Trigonal BaMnOsO6 from first principles

The starting structure is a calculated one from the Alexandria database (agm005094660).

How was it computed?
Structure relaxed by r2SCAN in the program VASP. Also run on that structure: the hybrid HSEsol (VASP). Relaxed separately: PBEsol (VASP) and the machine-learned potential SevenNet-0.

Computing times, on virtual CPUs of a shared Intel Xeon server
Method | k-points | One run
r2SCAN (VASP) | 6×6×5 | not given
r2SCAN (GPAW) | 6×6×5 | 14 min on 8 CPUs
PBEsol (VASP) | 6×6×5 | not given
r2SCAN-L (VASP) | 6×6×5 | not given
SCAN (VASP) | 6×6×5 | not given
HSEsol (VASP) | 3×3×3 | not given
HSE06 (Quantum ESPRESSO) | 3×3×3 | not given
SevenNet-0 | n/a | under 1 s on 1 CPU
One run is the wall time to compute the 9-atom cell from scratch, at fixed geometry with those k-points, plus any analysis of its bands, orbitals and charges, which differs between methods.

A machine-learned potential finds that this structure, once disturbed, distorts and gains at least 19 meV per atom. The formation energy's elemental references include antiferromagnetic fcc Mn. HSEsol is HSE06's screened hybrid on PBEsol in place of PBE. The spins were started parallel, and another order may lie lower.

Where are the atoms?
data_BaMnOsO6
_symmetry_space_group_name_H-M 'P312'
_symmetry_Int_Tables_number 149
_cell_length_a 5.106
_cell_length_b 5.106
_cell_length_c 5.751
_cell_angle_alpha 90
_cell_angle_beta 90
_cell_angle_gamma 120
loop_
_atom_site_label
_atom_site_fract_x
_atom_site_fract_y
_atom_site_fract_z
O1 0.2783 0.3288 0.3133
Mn1 0 0 0.5
Ba1 0.6667 0.3333 0
Os1 0.3333 0.6667 0.5

Ba has 6 O at 2.67 Å; Mn has 6 O at 1.90 Å; Os has 6 O at 1.93 Å.

What does the calculation predict?
Property | Method and value
Formation energy (eV/atom) | r2SCAN gives −1.930
Spin moment per atom (μB) | r2SCAN gives 0.56, HSEsol gives 0.33, PBEsol gives 0.33
Volume per atom (Å³) | r2SCAN gives 14.43, SevenNet-0 gives 15.18
Bulk modulus (GPa) | SevenNet-0 gives 81

It has no band gap in r2SCAN.

What is known of its stability?
At 0 K, SevenNet-0 finds no imaginary vibration in a supercell of 72 atoms.